Tetragonal Lu2S from first principles

This crystal was built from Sc2S (P4/nmm) by replacing Sc by Lu.

How was it computed?
We optimised the atoms and lattice with plane-wave r2SCAN in our DFT code, keeping the symmetry. For comparison we relaxed it with PBEsol (our DFT code).

Computing times, on virtual CPUs of a shared AMD EPYC server
Method | k-points | One run
r2SCAN (our DFT code) | 10×10×4 | 68 s on 1 CPU
PBEsol (our DFT code) | 10×10×4 | 29 s on 1 CPU
LAK (VASP) | 10×10×4 | not given
HSE06 (our DFT code) | 8×8×3 | 61 s on 4 CPUs
One run is the wall time to compute the 6-atom cell from scratch, at fixed geometry with those k-points, plus any analysis of its bands, orbitals and charges, which differs between methods.

The formation energy's elemental references include the S8 molecule. The plasma energy is the unscreened one, from the bands' slopes on the Fermi surface, which was sampled on a fine grid of its own, and not on the k-mesh. It is not the plasmon's energy, which is shifted by transitions between bands. Among metals that have been measured, Drude fits to optical data mostly come within 10% of such values for simple and noble metals. They are up to about 40% lower for transition metals and their compounds, and lower still for strongly correlated ones. The mean over directions is a root mean square. The resistivity is only the part that phonons cause in a perfect, ordered crystal, by the Boltzmann equation with harmonic phonons and no thermal expansion. In tests, half of 74 compounds measured 1.1 to 2 times r2SCAN's value, or 1.2 to 2.1 times PBEsol's, in part from their defects. A quarter measured more, carbides often several times as much, and a few about a third less than was computed. The mean over directions is the inverse of the mean conductivity, and is near a polycrystal's value.

Where are the atoms?
The crystal is tetragonal (P4/nmm). Its primitive cell in fractional coordinates:
a, b, c = 3.811, 3.811, 9.518 Å; α, β, γ = 90°, 90°, 90°
S 0.5 0 0.3763
S 0 0.5 0.6237
Lu 0.5 0 0.095
Lu 0 0.5 0.905
Lu 0.5 0 0.6561
Lu 0 0.5 0.3439

What does the calculation predict?
Property | r2SCAN | PBEsol
Formation energy (eV/atom) | −1.422 | −1.300
Volume per atom (Å³) | 23.04 | 22.44
Resistivity from phonons at 300 K (mean over directions), in μΩ cm | 53.4 | 53.7
Drude plasma energy (mean over directions), in eV | 3.03 | 2.98

It has no band gap in r2SCAN, and the states at the Fermi level are mainly Lu d. It has none in HSE06 either.

What is known of its stability?
At 0 K, r2SCAN finds no imaginary vibration in a supercell of 192 atoms.